Relaxed structures: Mg2ScSn

In Mg2ScSn, one Sn atom in 8 was replaced by In, Sb or Bi. All runs used one cell of 32 atoms, in which the atoms and the lattice relaxed.

Mg2ScSn (P4/mmm), relaxed in PBEsol (VASP):
{"group": "P4/mmm", "cell": {"a": 4.323, "c": 4.546}, "sites": [["Mg", "2e", 0, 0.5, 0.5], ["Sc", "1a", 0, 0, 0], ["Sn", "1c", 0.5, 0.5, 0]]}

In substituting for Sn in Mg2ScSn (P4/mmm), 1 in 8, relaxed in r2SCAN (VASP):
{"group": "I4/mmm", "cell": {"a": 12.33, "c": 9.121}, "sites": [["In", "2a", 0, 0, 0], ["Mg", "16k", 0.1253, 0.3747, 0.25], ["Mg", "16m", 0.124, 0.124, 0.2471], ["Sc", "8i", 0, 0.2515, 0], ["Sc", "8j", 0, 0.2492, 0.5], ["Sn", "2b", 0, 0, 0.5], ["Sn", "4c", 0, 0.5, 0], ["Sn", "8h", 0.2495, 0.2495, 0.5]]}

In substituting for Sn in Mg2ScSn (P4/mmm), 1 in 8, relaxed in PBEsol (VASP):
{"group": "I4/mmm", "cell": {"a": 12.235, "c": 9.089}, "sites": [["In", "2a", 0, 0, 0], ["Mg", "16k", 0.1253, 0.3747, 0.25], ["Mg", "16m", 0.1241, 0.1241, 0.2472], ["Sc", "8i", 0, 0.2517, 0], ["Sc", "8j", 0, 0.2492, 0.5], ["Sn", "2b", 0, 0, 0.5], ["Sn", "4c", 0, 0.5, 0], ["Sn", "8h", 0.2495, 0.2495, 0.5]]}

Sb substituting for Sn in Mg2ScSn (P4/mmm), 1 in 8, relaxed in r2SCAN (VASP):
{"group": "I4/mmm", "cell": {"a": 12.32, "c": 9.123}, "sites": [["Mg", "16k", 0.1247, 0.3753, 0.25], ["Mg", "16m", 0.1262, 0.1262, 0.2531], ["Sb", "2a", 0, 0, 0], ["Sc", "8i", 0, 0.249, 0], ["Sc", "8j", 0, 0.2507, 0.5], ["Sn", "2b", 0, 0, 0.5], ["Sn", "4c", 0, 0.5, 0], ["Sn", "8h", 0.2492, 0.2492, 0]]}

Sb substituting for Sn in Mg2ScSn (P4/mmm), 1 in 8, relaxed in PBEsol (VASP):
{"group": "I4/mmm", "cell": {"a": 12.224, "c": 9.095}, "sites": [["Mg", "16k", 0.1247, 0.3753, 0.25], ["Mg", "16m", 0.1261, 0.1261, 0.253], ["Sb", "2a", 0, 0, 0], ["Sc", "8i", 0, 0.2488, 0], ["Sc", "8j", 0, 0.2507, 0.5], ["Sn", "2b", 0, 0, 0.5], ["Sn", "4c", 0, 0.5, 0], ["Sn", "8h", 0.2492, 0.2492, 0]]}

Bi substituting for Sn in Mg2ScSn (P4/mmm), 1 in 8, relaxed in r2SCAN (VASP):
{"group": "I4/mmm", "cell": {"a": 12.353, "c": 9.138}, "sites": [["Bi", "2a", 0, 0, 0], ["Mg", "16k", 0.1245, 0.3755, 0.25], ["Mg", "16m", 0.127, 0.127, 0.2544], ["Sc", "8i", 0, 0.2518, 0], ["Sc", "8j", 0, 0.251, 0.5], ["Sn", "2b", 0, 0, 0.5], ["Sn", "4c", 0, 0.5, 0], ["Sn", "8h", 0.249, 0.249, 0]]}

Bi substituting for Sn in Mg2ScSn (P4/mmm), 1 in 8, relaxed in PBEsol (VASP):
{"group": "I4/mmm", "cell": {"a": 12.257, "c": 9.115}, "sites": [["Bi", "2a", 0, 0, 0], ["Mg", "16k", 0.1245, 0.3755, 0.25], ["Mg", "16m", 0.1269, 0.1269, 0.2544], ["Sc", "8i", 0, 0.2517, 0], ["Sc", "8j", 0, 0.251, 0.5], ["Sn", "2b", 0, 0, 0.5], ["Sn", "4c", 0, 0.5, 0], ["Sn", "8h", 0.249, 0.249, 0]]}
